Relaxed structures: NaHg

The crystal structure of NaHg at 4 GPa was changed from Pmma to Cmcm, CuPt type or CsCl type. The composition was held, and the atoms and the lattice relaxed at 4 GPa within each structure's symmetry.

NaHg (Pmma), at 4 GPa, started as Pmma, relaxed in r2SCAN (VASP):
{"group": "Pmma", "cell": {"a": 5.084, "b": 3.134, "c": 5.431}, "sites": [["Hg", "2f", 0.25, 0.5, 0.8289], ["Na", "2e", 0.25, 0, 0.3217]]}

NaHg (Pmma), at 4 GPa, started as Pmma, relaxed in PBEsol (VASP):
{"group": "Pmma", "cell": {"a": 5.042, "b": 3.086, "c": 5.456}, "sites": [["Hg", "2f", 0.25, 0.5, 0.838], ["Na", "2e", 0.25, 0, 0.3303]]}

NaHg (Pmma), at 4 GPa, started as Pmma, relaxed in LDA (CP2K):
{"group": "Pmma", "cell": {"a": 4.935, "b": 3.038, "c": 5.313}, "sites": [["Hg", "2f", 0.25, 0.5, 0.8334], ["Na", "2e", 0.25, 0, 0.3281]]}

NaHg (Pmma), at 4 GPa, started as Cmcm, relaxed in r2SCAN (VASP):
{"group": "Pmma", "cell": {"a": 5.056, "b": 3.251, "c": 5.27}, "sites": [["Hg", "2f", 0.25, 0.5, 0.8242], ["Na", "2e", 0.25, 0, 0.3156]]}

NaHg (Pmma), at 4 GPa, started as Cmcm, relaxed in PBEsol (VASP):
{"group": "Pmma", "cell": {"a": 5.015, "b": 3.181, "c": 5.338}, "sites": [["Hg", "2f", 0.25, 0.5, 0.8348], ["Na", "2e", 0.25, 0, 0.3259]]}

NaHg (Pmma), at 4 GPa, started as Cmcm, relaxed in LDA (CP2K):
{"group": "Pmma", "cell": {"a": 4.916, "b": 3.135, "c": 5.187}, "sites": [["Hg", "2f", 0.25, 0.5, 0.8301], ["Na", "2e", 0.25, 0, 0.3236]]}

NaHg (R-3m), at 4 GPa, relaxed in r2SCAN (VASP):
{"group": "R-3m", "cell": {"a": 3.342, "c": 14.2}, "sites": [["Hg", "3b", 0, 0, 0.5], ["Na", "3a", 0, 0, 0]]}

NaHg (R-3m), at 4 GPa, relaxed in PBEsol (VASP):
{"group": "R-3m", "cell": {"a": 3.213, "c": 14.806}, "sites": [["Hg", "3b", 0, 0, 0.5], ["Na", "3a", 0, 0, 0]]}

NaHg (R-3m), at 4 GPa, relaxed in LDA (CP2K):
{"group": "R-3m", "cell": {"a": 3.171, "c": 14.301}, "sites": [["Hg", "3b", 0, 0, 0.5], ["Na", "3a", 0, 0, 0]]}

NaHg (Pm-3m), at 4 GPa, relaxed in r2SCAN (VASP):
{"group": "Pm-3m", "cell": {"a": 3.511}, "sites": [["Hg", "1b", 0.5, 0.5, 0.5], ["Na", "1a", 0, 0, 0]]}

NaHg (Pm-3m), at 4 GPa, relaxed in PBEsol (VASP):
{"group": "Pm-3m", "cell": {"a": 3.495}, "sites": [["Hg", "1b", 0.5, 0.5, 0.5], ["Na", "1a", 0, 0, 0]]}

NaHg (Pm-3m), at 4 GPa, relaxed in LDA (CP2K):
{"group": "Pm-3m", "cell": {"a": 3.421}, "sites": [["Hg", "1b", 0.5, 0.5, 0.5], ["Na", "1a", 0, 0, 0]]}
